Trigonal PbHg2SeTe2 from first principles

PbHg2SeTe2 was modelled from PbCd2SeTe2 (P3m1; itself made from CdTe by substitution) by replacing Cd by Hg.

Method
The geometry is from r2SCAN (VASP, 500 eV cutoff) under symmetry constraints. Single-point runs followed with the hybrid HSE06 (VASP). Values from PBEsol (VASP) and the machine-learned potential SevenNet-0 follow a separate relaxation.

Computing times, on virtual CPUs of a shared AMD EPYC server
Method | k-points | One run
r2SCAN (VASP) | 11×11×3 | not given
r2SCAN (GPAW) | 11×11×3 | 4.5 min on 8 CPUs
PBEsol (VASP) | 11×11×3 | not given
MS2 (VASP) | 11×11×3 | not given
HLE17 (VASP) | 11×11×3 | not given
PBE0 (VASP) | 6×6×2 | not given
HSE06 (VASP) | 6×6×2 | not given
SevenNet-0 | n/a | under 1 s on 1 CPU
One run is the wall time to compute the 6-atom cell from scratch, at fixed geometry with those k-points, plus any analysis of its bands, orbitals and charges, which differs between methods.

A machine-learned potential finds that this structure, once disturbed, distorts and gains at least 49 meV per atom. Spin-orbit coupling is left out of the properties listed below, though the crystal holds Hg, Pb and Te.

Properties
Property | Method and value
Band gap (eV) | r2SCAN gives 0.17, HSE06 gives 0.42, PBEsol gives 0.04
Formation energy (eV/atom) | r2SCAN gives −0.212, PBEsol gives −0.125, SevenNet-0 gives −0.233
Volume per atom (Å³) | r2SCAN gives 36.78, PBEsol gives 35.71, SevenNet-0 gives 37.70
Bulk modulus (GPa) | SevenNet-0 gives 30

PBE0 typically makes a semiconductor's gap 0.5 eV too wide. The hybrid PBE0 in the program VASP disagrees on the band gap, giving 0.92 eV.

Stability
At 0 K, SevenNet-0 finds no imaginary vibration in a supercell of 24 atoms.

Structure
The crystal is trigonal (P3m1). Its primitive cell in POSCAR format:
PbHg2SeTe2
1.0
4.5518 0 0
-2.2759 3.9419 0
0 0 12.3006
Se Hg Te Pb
1 2 2 1
Direct
0.3333 0.6667 0.9449
0 0 0.0053
0.6667 0.3333 0.3179
0 0 0.2417
0.6667 0.3333 0.5553
0.3333 0.6667 0.6848